Tetragonal HfNbCu from first principles

This crystal was derived from HfNbAg (P4/nmm) by replacing Ag by Cu.

Our DFT code relaxed the cell in r2SCAN, with our DFT code's soft PAW datasets, plane waves to 500 eV, Gaussian smearing of 0.1 eV. A copy was also relaxed with the hybrid HSE06 (our DFT code).

Computing times, on virtual CPUs of a shared AMD EPYC server
Method | k-points | One run
r2SCAN (our DFT code) | 11×11×4 | 48 s on 1 CPU
mBEEF (VASP) | 11×11×4 | not given
SCAN (VASP) | 11×11×4 | not given
HSE06 (our DFT code) | 9×9×3 | 40 s on 4 CPUs
One run is the wall time to compute the 6-atom cell from scratch, at fixed geometry with those k-points, plus any analysis of its bands, orbitals and charges, which differs between methods.

In a related crystal, the Drude plasma energy (mean over directions) still moved with a finer grid through the Fermi surface. The plasma energy is the unscreened one, from the bands' slopes on the Fermi surface, which was sampled on a fine grid of its own, and not on the k-mesh. It is not the plasmon's energy, which is shifted by transitions between bands. Among metals that have been measured, Drude fits to optical data mostly come within 10% of such values for simple and noble metals. They are up to about 40% lower for transition metals and their compounds, and lower still for strongly correlated ones. The mean over directions is a root mean square, and can be far from the value in any one direction: here the values in the basal plane and along c differ by a factor of up to 1.7. Spin-orbit coupling can matter with Hf: in tests on metals with 5d elements, it lowered the plasma energy by 5% typically and 17% at most. The resistivity is only the part that phonons cause in a perfect, ordered crystal, by the Boltzmann equation with harmonic phonons and no thermal expansion. In tests, half of 74 compounds measured 1.1 to 2 times r2SCAN's value, or 1.2 to 2.1 times PBEsol's, in part from their defects. A quarter measured more, carbides often several times as much, and a few about a third less than was computed. Spin-orbit coupling is left out, and can matter with Hf: in tests with Ta, W, Re, Ir and Pt, leaving it out put the resistivity 4 to 36% low. The mean over directions is the inverse of the mean conductivity, and is near a polycrystal's value. HSE06 tends to make a metal's bands too wide and its moments too large, so a GGA is often nearer to measurement.

The crystal is tetragonal (P4/nmm). Its primitive cell in extended XYZ format, in Å:
6
Lattice="3.3252 0 0 0 3.3252 0 0 0 9.2863" pbc="T T T"
Nb 1.663 0 5.4
Nb 0 1.663 3.886
Cu 1.663 0 8.662
Cu 0 1.663 0.624
Hf 1.663 0 2.102
Hf 0 1.663 7.184

Property | r2SCAN | HSE06
Formation energy (eV/atom) | −0.099 | −0.084
Volume per atom (Å³) | 17.11 | 17.38
Resistivity from phonons at 300 K (mean over directions), in μΩ cm | 26.3 | n/a
Drude plasma energy (mean over directions), in eV | 5.31 | n/a

It has no band gap in r2SCAN, and the states at the Fermi level are mainly Nb d and Hf d. It has none in HSE06 either.

At 0 K, r2SCAN finds no imaginary vibration in a supercell of 192 atoms.